Relaxed structures: Zr2GeSiO8

In Zr2GeSiO8, one Zr atom in 4 (site 1 of 2) was replaced by Y, Hf or Bi. All runs used one cell of 24 atoms, in which the atoms and the lattice relaxed.

Y substituting for Zr (site 1 of 2) in Zr2GeSiO8 (I-4), 1 in 4, spin-polarized, relaxed in PBE (VASP):
24
Lattice="-2.4422 2.438 5.3936 2.4422 -2.438 5.3936 4.8863 4.8779 0" pbc="T T T"
Ge 0 0 0.022
O 1.296 0.759 0.966
O 3.591 4.119 0.966
Zr 2.445 0.025 2.697
Zr 2.442 4.853 2.697
O 0.74 1.208 3.537
O 4.147 3.67 3.537
O 3.194 1.149 4.427
O 1.693 3.729 4.427
O 1.648 -1.068 4.556
O 3.238 5.945 4.556
Zr 0 0 5.398
Ge 2.443 2.439 5.379
O 1.074 1.65 6.236
O 3.812 3.228 6.236
O 1.183 -0.772 7.249
O 3.703 5.65 7.249
O 3.605 0.832 7.269
O 1.281 4.046 7.269
Si 2.412 0.005 8.088
Si 2.474 4.873 8.088
O 1.577 1.188 8.908
O 3.309 3.69 8.908
Y 2.443 2.439 10.779

Hf substituting for Zr (site 1 of 2) in Zr2GeSiO8 (I-4), 1 in 4, relaxed in PBE (VASP):
24
Lattice="-2.4189 2.4188 5.318 2.4189 -2.4188 5.318 4.8378 4.8377 0" pbc="T T T"
Ge 0 0 0.005
Hf 2.419 2.419 0.001
O 1.345 0.818 0.849
O 3.493 4.019 0.849
Si 0.005 2.423 2.659
Si 4.833 2.415 2.659
O 0.808 1.211 3.49
O 4.03 3.626 3.49
O 1.605 -1.086 4.456
O 3.239 1.076 4.467
O 1.598 3.762 4.467
O 3.232 5.924 4.456
Zr 0 0 5.317
Ge 2.419 2.419 5.313
O 1.087 1.603 6.181
O 3.75 3.234 6.181
O 1.213 -0.804 7.149
O 3.64 0.795 7.141
O 1.198 4.043 7.141
O 3.625 5.641 7.149
Zr 0.003 2.418 7.977
Zr 4.835 2.419 7.977
O 1.628 1.22 8.81
O 3.21 3.618 8.81

Bi substituting for Zr (site 1 of 2) in Zr2GeSiO8 (I-4), 1 in 4, spin-polarized, relaxed in PBE (VASP):
24
Lattice="-2.4427 2.4391 5.4296 2.4427 -2.4391 5.4296 4.8859 4.8787 0" pbc="T T T"
O 1.28 0.765 0.953
O 3.606 4.114 0.953
Zr 2.419 -0.005 2.715
Zr 2.467 4.883 2.715
O 0.772 1.196 3.54
O 4.114 3.682 3.54
O 3.192 1.15 4.48
O 1.694 3.729 4.48
O 1.631 -1.068 4.579
O 3.255 5.947 4.579
Zr 0 0 5.433
Ge 2.443 2.439 5.464
O 1.062 1.64 6.277
O 3.824 3.239 6.277
O 1.195 -0.793 7.307
O 3.605 0.862 7.348
O 1.281 4.017 7.348
O 3.691 5.671 7.307
Si 2.424 -0.019 8.142
Si 2.462 4.898 8.142
O 1.56 1.163 8.957
O 3.326 3.716 8.957
Ge 0 0 10.825
Bi 2.443 2.439 10.85
